Relaxed structures: Sn

In pure Sn, one Sn atom in 32 was replaced by P, Ga or As. All runs used one cell of 32 atoms, in which the atoms and the lattice relaxed.

P substituting for Sn in Sn (Fd-3m), 1 in 32, relaxed in LDA (CP2K):
{"group": "I-43m", "cell": {"a": 12.789}, "sites": [["P", "2a", 0, 0, 0], ["Sn", "6b", 0, 0, 0.5], ["Sn", "8c", 0.1188, 0.1188, 0.1188], ["Sn", "24g", 0.0019, 0.2476, 0.7524], ["Sn", "24g", 0.1241, 0.3734, 0.3734]]}

Ga substituting for Sn in Sn (Fd-3m), 1 in 32, relaxed in r2SCAN (VASP):
{"group": "I-43m", "cell": {"a": 13.075}, "sites": [["Ga", "2a", 0, 0, 0], ["Sn", "6b", 0, 0, 0.5], ["Sn", "8c", 0.1177, 0.1177, 0.1177], ["Sn", "24g", 0.0019, 0.248, 0.248], ["Sn", "24g", 0.1256, 0.1256, 0.6257]]}

Ga substituting for Sn in Sn (Fd-3m), 1 in 32, relaxed in LDA (CP2K):
{"group": "I-43m", "cell": {"a": 12.772}, "sites": [["Ga", "2a", 0, 0, 0], ["Sn", "6b", 0, 0, 0.5], ["Sn", "8c", 0.1181, 0.1181, 0.1181], ["Sn", "24g", 0.0018, 0.2482, 0.2482], ["Sn", "24g", 0.1255, 0.1255, 0.6257]]}

As substituting for Sn in Sn (Fd-3m), 1 in 32, relaxed in r2SCAN (VASP) (doubtful: two programs disagree under PBEsol):
{"group": "I-43m", "cell": {"a": 13.12}, "sites": [["As", "2a", 0, 0, 0], ["Sn", "6b", 0, 0, 0.5], ["Sn", "8c", 0.1212, 0.1212, 0.1212], ["Sn", "24g", 0.0018, 0.2484, 0.7516], ["Sn", "24g", 0.1241, 0.3738, 0.3738]]}

As substituting for Sn in Sn (Fd-3m), 1 in 32, relaxed in LDA (CP2K):
{"group": "I-43m", "cell": {"a": 12.817}, "sites": [["As", "2a", 0, 0, 0], ["Sn", "6b", 0, 0, 0.5], ["Sn", "8c", 0.122, 0.122, 0.122], ["Sn", "24g", 0.0016, 0.2487, 0.7513], ["Sn", "24g", 0.1243, 0.374, 0.374]]}
